Relaxed structures: BaLaAu2Sn2

In BaLaAu2Sn2, a fraction x of the Ba atoms was replaced by Sr. Every composition used one cell of 12 atoms with 2 of these sites, and the atoms and the lattice relaxed.

BaLaAu2Sn2 (C2/m), relaxed in PBEsol (our DFT code):
{"group": "C2/m", "cell": {"a": 8.382, "b": 4.839, "c": 8.151, "beta": 90.06}, "sites": [["Au", "4i", 0.1665, 0.5, 0.2997], ["Ba", "2a", 0, 0, 0], ["La", "2c", 0, 0, 0.5], ["Sn", "4i", 0.1668, 0.5, 0.7118]]}

BaLaAu2Sn2 (C2/m), relaxed in BEEF-vdW (VASP):
{"group": "C2/m", "cell": {"a": 8.581, "b": 4.957, "c": 8.38, "beta": 90.04}, "sites": [["Au", "4i", 0.1668, 0.5, 0.297], ["Ba", "2a", 0, 0, 0], ["La", "2c", 0, 0, 0.5], ["Sn", "4i", 0.1668, 0.5, 0.7148]]}

BaLaAu2Sn2 (C2/m), relaxed in HSE06 (our DFT code):
{"group": "C2/m", "cell": {"a": 8.425, "b": 4.868, "c": 8.396, "beta": 90.04}, "sites": [["Au", "4i", 0.1668, 0.5, 0.2972], ["Ba", "2a", 0, 0, 0], ["La", "2c", 0, 0, 0.5], ["Sn", "4i", 0.1668, 0.5, 0.7112]]}

BaLaAu2Sn2 (C2/m), relaxed in WC (SIESTA):
{"group": "C2/m", "cell": {"a": 8.418, "b": 4.86, "c": 8.134, "beta": 90.04}, "sites": [["Au", "4i", 0.1666, 0.5, 0.2986], ["Ba", "2a", 0, 0, 0], ["La", "2c", 0, 0, 0.5], ["Sn", "4i", 0.1667, 0.5, 0.7159]]}

BaSrLa2Au4Sn4 (C2/m), relaxed in BEEF-vdW (VASP):
{"group": "C2/m", "cell": {"a": 18.845, "b": 4.91, "c": 8.457, "beta": 116.21}, "sites": [["Au", "4i", 0.1295, 0, 0.7977], ["Au", "4i", 0.1581, 0.5, 0.3289], ["Ba", "2d", 0, 0.5, 0.5], ["La", "4i", 0.2486, 0, 0.2241], ["Sn", "4i", 0.1276, 0.5, 0.9689], ["Sn", "4i", 0.1504, 0, 0.4827], ["Sr", "2a", 0, 0, 0]]}

BaSrLa2Au4Sn4 (C2/m), relaxed in r2SCAN (our DFT code):
{"group": "C2/m", "cell": {"a": 18.969, "b": 4.805, "c": 8.257, "beta": 115.23}, "sites": [["Au", "4i", 0.1294, 0, 0.7986], ["Au", "4i", 0.1593, 0.5, 0.33], ["Ba", "2d", 0, 0.5, 0.5], ["La", "4i", 0.2481, 0, 0.2226], ["Sn", "4i", 0.1247, 0.5, 0.9664], ["Sn", "4i", 0.1502, 0, 0.4835], ["Sr", "2a", 0, 0, 0]]}

BaSrLa2Au4Sn4 (C2/m), relaxed in HSE06 (our DFT code):
{"group": "C2/m", "cell": {"a": 18.901, "b": 4.812, "c": 8.28, "beta": 115.47}, "sites": [["Au", "4i", 0.1298, 0, 0.7984], ["Au", "4i", 0.1594, 0.5, 0.33], ["Ba", "2d", 0, 0.5, 0.5], ["La", "4i", 0.2481, 0, 0.2229], ["Sn", "4i", 0.1265, 0.5, 0.9674], ["Sn", "4i", 0.1523, 0, 0.4854], ["Sr", "2a", 0, 0, 0]]}

BaSrLa2Au4Sn4 (C2/m), relaxed in WC (SIESTA):
{"group": "C2/m", "cell": {"a": 18.267, "b": 4.822, "c": 8.313, "beta": 116.72}, "sites": [["Au", "4i", 0.1318, 0, 0.8008], ["Au", "4i", 0.1563, 0.5, 0.3254], ["Ba", "2d", 0, 0.5, 0.5], ["La", "4i", 0.2493, 0, 0.2294], ["Sn", "4i", 0.1267, 0.5, 0.9674], ["Sn", "4i", 0.1487, 0, 0.4808], ["Sr", "2a", 0, 0, 0]]}

SrLaAu2Sn2 (C2/m), relaxed in PBEsol (our DFT code):
{"group": "C2/m", "cell": {"a": 8.238, "b": 4.769, "c": 7.965, "beta": 90.01}, "sites": [["Au", "4i", 0.1673, 0.5, 0.2636], ["La", "2c", 0, 0, 0.5], ["Sn", "4i", 0.1666, 0.5, 0.7265], ["Sr", "2a", 0, 0, 0]]}

SrLaAu2Sn2 (C2/m), relaxed in r2SCAN (our DFT code) (doubtful: it relaxed to a cell whose proportions differ from the given one's by over 8%):
{"group": "C2/m", "cell": {"a": 8.12, "b": 4.702, "c": 8.74, "beta": 90.02}, "sites": [["Au", "4i", 0.1672, 0.5, 0.2535], ["La", "2c", 0, 0, 0.5], ["Sn", "4i", 0.1667, 0.5, 0.7358], ["Sr", "2a", 0, 0, 0]]}

SrLaAu2Sn2 (C2/m), relaxed in WC (SIESTA):
{"group": "C2/m", "cell": {"a": 8.301, "b": 4.798, "c": 7.922, "beta": 90.03}, "sites": [["Au", "4i", 0.1669, 0.5, 0.2651], ["La", "2c", 0, 0, 0.5], ["Sn", "4i", 0.1667, 0.5, 0.7301], ["Sr", "2a", 0, 0, 0]]}
